Relaxed structures: YTaO4

One point defect at a time was put into YTaO4: O vacancy (4-fold site); Ta vacancy; Ta interstitial. The perfect cell has 24 atoms. Its lattice was held, and the atoms relaxed.

A neutral Ta vacancy in YTaO4 (P2/c), 24-atom cell, spin-polarized, relaxed in PBEsol (VASP):
23
Lattice="-4.7855 0 4.978 5.0964 -5.4217 0.2994 5.0964 5.4217 0.2994" pbc="T T T"
Ta 6.138 3.82 0.361
Y 8.799 1.365 0.534
O -0.195 -0.365 0.738
O 2.271 -2.461 1.333
O 2.223 2.772 1.518
O 5.104 0.056 1.596
O 4.915 2.566 1.64
O 5.022 -3.183 1.911
O 2.439 0.223 1.954
O 7.584 0.413 2.218
Y 3.745 -1.461 2.85
Ta 6.13 1.578 2.83
Y 3.745 4.207 2.85
Ta 1.36 1.578 2.869
O -0.094 0.413 3.481
O 5.051 0.223 3.745
O 2.468 -3.183 3.788
O 0.171 -2.649 3.882
O 2.386 0.056 4.103
O 2.575 2.566 4.059
O 0.122 2.961 4.067
O -2.507 -0.365 4.362
Y -1.309 1.365 5.165

A neutral Ta interstitial in YTaO4 (P2/c), 24-atom cell, spin-polarized, relaxed in PBEsol (VASP):
25
Lattice="-4.7855 0 4.978 5.0964 -5.4217 0.2994 5.0964 5.4217 0.2994" pbc="T T T"
Ta 6.178 3.704 0.369
O -0.161 -0.488 1.005
O 4.948 -0.409 1.014
O 2.322 3.033 1.383
O 2.393 -2.34 1.508
O 5.027 -3.08 1.576
O 5.091 2.291 1.598
O 2.562 0.501 1.944
O 7.444 0.389 2.158
Ta 1.191 -3.783 2.694
Ta 1.191 -0.874 2.695
Ta 1.191 1.719 2.695
Y 4 -1.26 2.815
Y 3.478 4.162 2.873
O -0.18 0.501 3.445
O 5.13 0.388 3.83
O -0.012 -2.34 3.882
O 0.059 3.034 4.006
O 2.387 -3.13 4.09
O 2.451 2.342 4.113
O 2.543 -0.488 4.384
O -2.567 -0.409 4.375
Y -1.202 1.32 5.183
Ta 1.299 -1.718 5.319
Y 3.894 1.198 5.483
